Crystal record: ZrVNiSi2 (I-4m2)

ZrVNiSi2 was built from ZrVCoSi2 (I-4m2; itself made from Co2ZrSi2 by substitution) by replacing Co by Ni.

How was it computed?
We optimised the atoms and lattice with plane-wave PBEsol in VASP, keeping the symmetry. For comparison we relaxed it with the machine-learned potential SevenNet-0.

Computing times, on virtual CPUs of a shared server
Method | k-points | One run
PBEsol (VASP) | 10×10×10 | 4.9 min on 1 CPU
SevenNet-0 | n/a | under 1 s on 1 CPU
One run is the wall time to compute the 5-atom cell from scratch, at fixed geometry with those k-points, plus any analysis of its bands, orbitals and charges, which differs between methods.

The density of states is a broadened average over interpolated bands, and can be 20% or more from the value at the Fermi level itself. The spins were started parallel, and another order may lie lower.

Where are the atoms?
The crystal is tetragonal (I-4m2). Its primitive cell in POSCAR format:
ZrVNiSi2
1.0
-3.7516 0 0
0 3.7516 0
1.8758 -1.8758 -5.1409
Si V Ni Zr
2 1 1 1
Direct
0.6128 0.6128 0.2256
0.3872 0.3872 0.7744
0.75 0.25 0.5
0.25 0.75 0.5
0 0 0

What is known of its stability?
At 0 K, SevenNet-0 finds almost no stiffness against one strain.

What does the calculation predict?
Method | Formation energy (eV/atom) | Spin moment per atom (μB) | Volume per atom (Å³) | Density of states at E_F (states/eV per atom)
PBEsol | −0.604 | 0.09 | 14.47 | 1.02
SevenNet-0 | −0.669 | n/a | 14.80 | n/a

It has no band gap in PBEsol, and the states at the Fermi level are mainly V d and Ni d.